Computed properties of Ag2Ta2P3Cl3 (Amm2)

The starting structure is that of AgTaS3 (Cmcm), with S replaced by equal parts of P and Cl in one ordered arrangement.

We optimised the atoms and lattice with plane-wave PBE in VASP, keeping the symmetry. For comparison we relaxed it with the machine-learned potential MACE-MPA-0.

Computing times, on virtual CPUs of a shared server
Method | k-points | One run
PBE (VASP) | 10×10×4 | 2.4 min on 6 CPUs
SCAN (VASP) | 10×10×4 | 4.7 min on 8 CPUs
MACE-MPA-0 | n/a | under 1 s on 1 CPU
One run is the wall time to compute the 10-atom cell from scratch, at fixed geometry with those k-points, plus any analysis of its bands, orbitals and charges, which differs between methods.

A machine-learned potential finds that this structure, once disturbed, distorts and gains at least 21 meV per atom. The density of states is a broadened average over interpolated bands, and can be 20% or more from the value at the Fermi level itself. The formation energy's elemental references include orthorhombic P.

The crystal is orthorhombic (Amm2). Its primitive cell in POSCAR format:
Ag2Ta2P3Cl3
1.0
0 3.2086 0
0 -1.6043 -6.9124
-8.93 0 0
P Cl Ag Ta
3 3 2 2
Direct
0.3331 0.6663 0.6991
0.3331 0.6663 0.3009
0.1279 0.2558 0.5
0.6609 0.3217 0.8427
0.6609 0.3217 0.1573
0.8996 0.7993 0
0.9775 0.9551 0.3436
0.9775 0.9551 0.6564
0.7655 0.5311 0.5
0.2638 0.5276 0

At 0 K, MACE-MPA-0 finds it unstable, with imaginary vibration in a supercell of 80 atoms (down to 27i cm⁻¹).

Formation energy (eV/atom): PBE gives −0.348, MACE-MPA-0 gives −0.424
Volume per atom (Å³): PBE gives 19.81, MACE-MPA-0 gives 19.48
Bulk modulus (GPa): MACE-MPA-0 gives 59
Density of states at E_F (states/eV per atom): PBE gives 0.49

It has no band gap in PBE, and the states at the Fermi level are mainly Ta d and P p.